Crystal record: Cs2TlVF6 (R-3m)

The starting structure is Materials Project mp-557533.

VASP relaxed the atoms and the lattice in PBE+U, with PBE PAW potentials (F, V_pv, Cs_sv, Tl_d), a 520 eV cutoff, Gaussian smearing of 0.05 eV, U = 3.25 eV on V d and 4×4×4 k-points along the computed cell's own vectors. r2SCAN was run once at that geometry, with no U, from the same starting spins. The spins are collinear and spin–orbit coupling is left out, so no moment has an orbital part. An atom's moment is the part within a sphere round it, so the atoms' moments needn't add up to the cell's. In a test, such moments on V to Ni lay typically 0.2 to 0.4 μB from measured ordered moments. In a test, a search of spin orders like the one below ended with antiparallel spins for three in four known antiferromagnets, and with parallel ones for seven in eight ferromagnets.

Computing times, on virtual CPUs of a shared Intel Xeon server
Method | k-points | Work | Runs | Total CPU time
PBE+U (VASP) | 4×4×4 | 1 cell of 10 atoms, relaxed | 12 | 6.2 h
r2SCAN (VASP) | 4×4×4 | 1 cell of 10 atoms, fixed geometry | 1 | 87 min
A total includes any relaxation, mostly from another method's geometry, and further runs for band edges, spin states, other properties or references, whose cells and meshes can differ.

The relaxed crystal lies within 0.1 Å of the higher symmetry Fm-3m. In a test of crystals so near a higher symmetry, about one in twenty had stopped over 1 meV per atom short of its minimum. The PBE+U formation energy is against the pure elements, each relaxed by the same method but with no U on V. It includes the fitted corrections of Wang et al. (2021) that the Materials Project uses: −0.462 eV for each F and −1.700 eV for each V. In a test on known compounds, such values lay typically 0.05 eV per atom from measured enthalpies, and over 0.18 in one case of ten. It doesn't show whether the crystal is stable against other compounds.

The crystal is trigonal (R-3m). Its 10-atom cell in POSCAR format:
Cs2TlVF6
1.0
0 4.6953 4.6953
4.6953 0 4.6953
4.7171 4.7171 -0.0219
F V Cs Tl
6 1 2 1
Direct
0.7846 0.2127 0.7895
0.208 0.2127 0.7895
0.7852 0.7899 0.2112
0.7852 0.2133 0.2112
0.2086 0.7899 0.2112
0.208 0.7893 0.7895
0.9966 0.0013 0.0003
0.7456 0.7502 0.7534
0.2476 0.2523 0.2472
0.4966 0.5013 0.5003

Spin moments in μB, in the same order of atoms:
PBE+U: 0.00 0.00 0.00 0.00 0.00 0.00 1.89 0.00 0.00 0.00
r2SCAN: 0.01 0.01 0.01 0.01 0.01 0.01 1.85 0.00 0.00 0.00

Net spin moment of the 10-atom cell: PBE+U gives 2.00 μB, r2SCAN gives 2.00 μB
Formation energy: PBE+U gives −2.973 eV/atom
Volume: PBE+U gives 20.85 Å³ per atom

In PBE+U the state given has parallel spins, and a gap at the computed k-points. Its spins started with sizes of 3 μB on V. The crystal was first relaxed from a start with parallel spins, and two other patterns of signs were then tried at that geometry. The first state was taken further. The nearest other had antiparallel spins that cancel, and lay within 1 meV per atom of V of it, above or below. So small a difference leaves the true order open. While the symmetry was kept, the lowest of these states had partly filled d levels and no gap. So it was relaxed again with no symmetry, which lets the d orbitals fill otherwise. That lowered it by 85 meV per atom, and gave the structure and values here. The orders weren't compared again. Any distortions of under 0.02 Å were then averaged out. The crystal started in the space group Fm-3m and ended in R-3m. That change may belong to this one state at 0 K, and need not be seen in a sample.